Relaxed structures: BaCaHfTiO6

Hydrostatic pressure was applied to BaCaHfTiO6. The atoms and the lattice relaxed at each pressure.

BaCaHfTiO6 (I-4), at 2.5 GPa, relaxed in LDA (VASP):
{"group": "I-4", "cell": {"a": 5.524, "c": 8.012}, "sites": [["Ba", "2a", 0, 0, 0], ["Ca", "2b", 0, 0, 0.5], ["Hf", "2c", 0, 0.5, 0.25], ["O", "4f", 0, 0.5, 0.5058], ["O", "8g", 0.1948, 0.7918, 0.7284], ["Ti", "2d", 0, 0.5, 0.75]]}

BaCaHfTiO6 (I-4), at 5 GPa, relaxed in LDA (VASP):
{"group": "I-4", "cell": {"a": 5.497, "c": 7.989}, "sites": [["Ba", "2a", 0, 0, 0], ["Ca", "2b", 0, 0, 0.5], ["Hf", "2c", 0, 0.5, 0.25], ["O", "4f", 0, 0.5, 0.5058], ["O", "8g", 0.1936, 0.7928, 0.7279], ["Ti", "2d", 0, 0.5, 0.75]]}

BaCaHfTiO6 (I-4), at 7.5 GPa, relaxed in LDA (VASP):
{"group": "I-4", "cell": {"a": 5.472, "c": 7.968}, "sites": [["Ba", "2a", 0, 0, 0], ["Ca", "2b", 0, 0, 0.5], ["Hf", "2c", 0, 0.5, 0.25], ["O", "4f", 0, 0.5, 0.5058], ["O", "8g", 0.1924, 0.7938, 0.7274], ["Ti", "2d", 0, 0.5, 0.75]]}

BaCaHfTiO6 (I-4), at 10 GPa, relaxed in LDA (VASP):
{"group": "I-4", "cell": {"a": 5.448, "c": 7.948}, "sites": [["Ba", "2a", 0, 0, 0], ["Ca", "2b", 0, 0, 0.5], ["Hf", "2c", 0, 0.5, 0.25], ["O", "4f", 0, 0.5, 0.5058], ["O", "8g", 0.1913, 0.7948, 0.727], ["Ti", "2d", 0, 0.5, 0.75]]}
